MoRuZn2 (P4/mmm)

MoRuZn2 was modelled from MoFeZn2 (P4/mmm; itself made from MnZn by substitution) by replacing Fe by Ru.

Quantum ESPRESSO relaxed the cell in PBE, with GBRV 1.5 ultrasoft PBE pseudopotentials, cutoffs of 45 Ry for the orbitals and 360 Ry for the density, and Gaussian smearing of 0.1 eV. A copy was also relaxed with the machine-learned potential MACE-MPA-0 and PBEsol (VASP).

Computing times, on virtual CPUs of a shared server
Method | k-points | One run
PBE (Quantum ESPRESSO) | 15×15×5 | 80 s on 4 CPUs
PBEsol (VASP) | 15×15×5 | not given
TPSS (VASP) | 15×15×5 | not given
MACE-MPA-0 | n/a | under 1 s on 1 CPU
One run is the wall time to compute the 4-atom cell from scratch, at fixed geometry with those k-points, plus any analysis of its bands, orbitals and charges, which differs between methods.

The density of states is a broadened average over interpolated bands, and can be 20% or more from the value at the Fermi level itself. The Fermi velocity is from interpolated bands, which at times puts it 10 to 20% too low.

The crystal is tetragonal (P4/mmm). Its primitive cell in JSON:
{"lattice_angstrom": [[2.6731, 0.0, 0.0], [0.0, 2.6731, 0.0], [0.0, 0.0, 8.0629]], "species": ["Ru", "Zn", "Zn", "Mo"], "fractional": [[0.0, 0.0, 0.5], [0.5, 0.5, 0.2607], [0.5, 0.5, 0.7393], [0.0, 0.0, 0.0]]}

Property | PBE | MACE-MPA-0 | PBEsol
Formation energy (eV/atom) | 0.199 | 0.172 | 0.199
Volume per atom (Å³) | 14.40 | 14.53 | 13.91
Bulk modulus (GPa) | n/a | 177 | n/a
Density of states at E_F (states/eV per atom) | 1.13 | n/a | 1.06
Highest phonon at Γ (cm⁻¹) | n/a | 198 | n/a
Mean Fermi velocity (10⁵ m/s) | 3.1 | n/a | 3.3

It has no band gap in PBE, and the states at the Fermi level are mainly Ru d and Mo d.

At 0 K, PBE in the program VASP finds no imaginary vibration at the zone centre, though MACE-MPA-0 finds it unstable, with imaginary vibration in a supercell of 64 atoms (down to 45i cm⁻¹). In PBE it is unstable against its elements.